Relaxed structures: AgIn2

In AgIn2, one In atom in 16 was replaced by Nb, Ta or Ir. All runs used one cell of 24 atoms, in which the atoms and the lattice relaxed.

Nb substituting for In in AgIn2 (I4/mcm), 1 in 16, relaxed in r2SCAN:
{"group": "Imm2", "cell": {"a": 9.96, "b": 11.258, "c": 9.436}, "sites": [["Ag", "8e", 0.2363, 0.1268, 0.7423], ["Ag", "8e", 0.2376, 0.3767, 0.7623], ["In", "2a", 0, 0, 0.328], ["In", "2a", 0, 0, 0.6413], ["In", "2b", 0, 0.5, 0.6234], ["In", "4c", 0.1493, 0.5, 0.0116], ["In", "4c", 0.1587, 0, 0.0013], ["In", "4d", 0, 0.2423, 0.8602], ["In", "4d", 0, 0.2558, 0.1806], ["In", "8e", 0.1519, 0.2681, 0.4948], ["Nb", "2b", 0, 0.5, 0.3024]]}

Nb substituting for In in AgIn2 (I4/mcm), 1 in 16, relaxed in PBEsol:
{"group": "Imm2", "cell": {"a": 9.832, "b": 11.134, "c": 9.375}, "sites": [["Ag", "8e", 0.2391, 0.1264, 0.7447], ["Ag", "8e", 0.2414, 0.3764, 0.7598], ["In", "2a", 0, 0, 0.3341], ["In", "2a", 0, 0, 0.6474], ["In", "2b", 0, 0.5, 0.6269], ["In", "4c", 0.1502, 0.5, 0.0096], ["In", "4c", 0.157, 0, 0.0015], ["In", "4d", 0, 0.2466, 0.8553], ["In", "4d", 0, 0.2556, 0.1753], ["In", "8e", 0.1518, 0.2647, 0.496], ["Nb", "2b", 0, 0.5, 0.3062]]}

Nb substituting for In in AgIn2 (I4/mcm), 1 in 16, relaxed in HSE06:
{"group": "Imm2", "cell": {"a": 10.011, "b": 11.27, "c": 9.492}, "sites": [["Ag", "8e", 0.2379, 0.3768, 0.7609], ["Ag", "8e", 0.2383, 0.1263, 0.7442], ["In", "2a", 0, 0, 0.3313], ["In", "2a", 0, 0, 0.6445], ["In", "2b", 0, 0.5, 0.6191], ["In", "4c", 0.1495, 0.5, 0.0113], ["In", "4c", 0.1572, 0, 0.002], ["In", "4d", 0, 0.243, 0.8586], ["In", "4d", 0, 0.2571, 0.1797], ["In", "8e", 0.1523, 0.2658, 0.4954], ["Nb", "2b", 0, 0.5, 0.2998]]}

Ta substituting for In in AgIn2 (I4/mcm), 1 in 16, relaxed in r2SCAN:
{"group": "Imm2", "cell": {"a": 9.923, "b": 11.265, "c": 9.456}, "sites": [["Ag", "8e", 0.2364, 0.3766, 0.7603], ["Ag", "8e", 0.2397, 0.126, 0.7449], ["In", "2a", 0, 0, 0.3315], ["In", "2a", 0, 0, 0.6462], ["In", "2b", 0, 0.5, 0.6158], ["In", "4c", 0.1497, 0.5, 0.0097], ["In", "4c", 0.158, 0, 0.003], ["In", "4d", 0, 0.2417, 0.8598], ["In", "4d", 0, 0.2549, 0.1799], ["In", "8e", 0.1523, 0.2643, 0.4956], ["Ta", "2b", 0, 0.5, 0.2983]]}

Ta substituting for In in AgIn2 (I4/mcm), 1 in 16, relaxed in PBEsol:
{"group": "Imm2", "cell": {"a": 9.792, "b": 11.144, "c": 9.394}, "sites": [["Ag", "8e", 0.2407, 0.3764, 0.758], ["Ag", "8e", 0.242, 0.1257, 0.747], ["In", "2a", 0, 0, 0.3361], ["In", "2a", 0, 0, 0.6511], ["In", "2b", 0, 0.5, 0.6214], ["In", "4c", 0.1505, 0.5, 0.0081], ["In", "4c", 0.1564, 0, 0.0025], ["In", "4d", 0, 0.2466, 0.855], ["In", "4d", 0, 0.2548, 0.1742], ["In", "8e", 0.1522, 0.2613, 0.4969], ["Ta", "2b", 0, 0.5, 0.3038]]}

Ta substituting for In in AgIn2 (I4/mcm), 1 in 16, relaxed in HSE06:
{"group": "Imm2", "cell": {"a": 9.97, "b": 11.292, "c": 9.502}, "sites": [["Ag", "8e", 0.2375, 0.3768, 0.7593], ["Ag", "8e", 0.2413, 0.1257, 0.7463], ["In", "2a", 0, 0, 0.3342], ["In", "2a", 0, 0, 0.6492], ["In", "2b", 0, 0.5, 0.6148], ["In", "4c", 0.1498, 0.5, 0.0095], ["In", "4c", 0.1565, 0, 0.0031], ["In", "4d", 0, 0.2431, 0.8576], ["In", "4d", 0, 0.256, 0.1782], ["In", "8e", 0.1525, 0.2626, 0.4963], ["Ta", "2b", 0, 0.5, 0.2978]]}

Ir substituting for In in AgIn2 (I4/mcm), 1 in 16, relaxed in r2SCAN:
{"group": "Imm2", "cell": {"a": 9.883, "b": 11.38, "c": 9.486}, "sites": [["Ag", "8e", 0.2264, 0.3757, 0.7533], ["Ag", "8e", 0.2434, 0.1241, 0.7657], ["In", "2a", 0, 0, 0.3305], ["In", "2a", 0, 0, 0.6565], ["In", "2b", 0, 0.5, 0.5211], ["In", "4c", 0.1548, 0, 0.0167], ["In", "4c", 0.16, 0.5, 0.0047], ["In", "4d", 0, 0.2388, 0.8704], ["In", "4d", 0, 0.2631, 0.189], ["In", "8e", 0.1531, 0.24, 0.5056], ["Ir", "2b", 0, 0.5, 0.2316]]}

Ir substituting for In in AgIn2 (I4/mcm), 1 in 16, relaxed in PBEsol:
{"group": "Imm2", "cell": {"a": 9.769, "b": 11.258, "c": 9.396}, "sites": [["Ag", "8e", 0.2315, 0.3762, 0.7532], ["Ag", "8e", 0.2448, 0.1245, 0.7657], ["In", "2a", 0, 0, 0.3362], ["In", "2a", 0, 0, 0.6613], ["In", "2b", 0, 0.5, 0.5293], ["In", "4c", 0.1534, 0, 0.0143], ["In", "4c", 0.1594, 0.5, 0.0047], ["In", "4d", 0, 0.244, 0.8645], ["In", "4d", 0, 0.2612, 0.1845], ["In", "8e", 0.1535, 0.2413, 0.5062], ["Ir", "2b", 0, 0.5, 0.2364]]}

Ir substituting for In in AgIn2 (I4/mcm), 1 in 16, relaxed in HSE06:
{"group": "Imm2", "cell": {"a": 9.92, "b": 11.439, "c": 9.543}, "sites": [["Ag", "8e", 0.2263, 0.376, 0.753], ["Ag", "8e", 0.2459, 0.124, 0.7673], ["In", "2a", 0, 0, 0.3345], ["In", "2a", 0, 0, 0.6614], ["In", "2b", 0, 0.5, 0.5142], ["In", "4c", 0.1536, 0, 0.0174], ["In", "4c", 0.1597, 0.5, 0.0046], ["In", "4d", 0, 0.2389, 0.8683], ["In", "4d", 0, 0.2644, 0.1865], ["In", "8e", 0.1534, 0.2381, 0.5067], ["Ir", "2b", 0, 0.5, 0.2283]]}
